Magnetic moments of BaLaV2O6 (P4/mmm)

The starting structure is that of BaPrMn2O6 (P4/mmm), with Mn replaced by V, and Pr replaced by La.

Method
VASP relaxed the atoms and the lattice in PBE+U, with PBE PAW potentials (O, V_pv, Ba_sv_GW, La), a 520 eV cutoff, Gaussian smearing of 0.05 eV, U = 3.25 eV on V d and 6×6×2 k-points along the computed cell's own vectors. r2SCAN was run once at that geometry, with no U, from the same starting spins. The spins are collinear and spin–orbit coupling is left out, so no moment has an orbital part. An atom's moment is the part within a sphere round it, so the atoms' moments needn't add up to the cell's. In a test, such moments on V to Ni lay typically 0.2 to 0.4 μB from measured ordered moments. In a test, a search of spin orders like the one below ended with antiparallel spins for three in four known antiferromagnets, and with parallel ones for seven in eight ferromagnets.

Computing times, on virtual CPUs of a shared server
Method | k-points | Work | Runs | Total CPU time
PBE+U (VASP) | 6×6×2 | 1 cell of 20 atoms, relaxed | 12 | 14 h
r2SCAN (VASP) | 6×6×2 | 1 cell of 20 atoms, fixed geometry | 1 | 80 min
A total includes any relaxation, mostly from another method's geometry, and further runs for band edges, spin states, other properties or references, whose cells and meshes can differ.

A machine-learned potential finds that the relaxed structure, once disturbed, distorts and gains about 13 meV per atom or more. In a metal, r2SCAN tends to overstate moments. The PBE+U formation energy is against the pure elements, each relaxed by the same method but with no U on V. It includes the fitted corrections of Wang et al. (2021) that the Materials Project uses: −0.687 eV for each O and −1.700 eV for each V. In a test on known compounds, such values lay typically 0.05 eV per atom from measured enthalpies, and over 0.18 in one case of ten. It doesn't show whether the crystal is stable against other compounds.

Results
Property | Method and value
Net spin moment of the 20-atom cell | PBE+U gives 0.00 μB, r2SCAN gives 0.00 μB
Formation energy | PBE+U gives −3.051 eV/atom
Volume | PBE+U gives 12.58 Å³ per atom

In PBE+U the state given has antiparallel spins that cancel, and no gap or one of under 0.1 eV. Its spins started with sizes of 3 μB on V. The cell was doubled to hold this order. The crystal was first relaxed from a start with parallel spins, and two other patterns of signs were then tried at that geometry. The lower lay 184 meV per atom of V below the first state, so it was relaxed in its turn and is the one given. The first had parallel spins, with a net moment of 6.00 μB for this cell. An order that wasn't tried may lie lower. The relaxation kept the symmetry of the atoms and their starting spins. Any distortions of under 0.02 Å were then averaged out.

Structure
The crystal is tetragonal (P4/mmm). Its 20-atom cell in extended XYZ format, in Å:
20
Lattice="4.0297 0 0 0 4.0297 0 0 0 15.4892" pbc="T T T"
O 2.015 2.015 0
O 0 2.015 5.959
O 2.015 0 5.959
O 0 2.015 1.785
O 2.015 2.015 3.872
O 2.015 0 1.785
O 2.015 2.015 7.745
O 0 2.015 13.704
O 2.015 0 13.704
O 0 2.015 9.53
O 2.015 2.015 11.617
O 2.015 0 9.53
V 2.015 2.015 5.847
V 2.015 2.015 1.898
V 2.015 2.015 13.591
V 2.015 2.015 9.643
Ba 0 0 3.872
Ba 0 0 11.617
La 0 0 0
La 0 0 7.745

Spin moments in μB, in the same order of atoms:
PBE+U: 0.09 0.00 0.00 0.00 0.00 0.00 −0.09 0.00 0.00 0.00 0.00 0.00 1.44 −1.44 −1.44 1.44 0.00 0.00 −0.02 0.02
r2SCAN: 0.08 0.01 0.01 −0.01 0.00 −0.01 −0.08 −0.01 −0.01 0.01 0.00 0.01 1.37 −1.37 −1.37 1.37 0.00 0.00 −0.02 0.02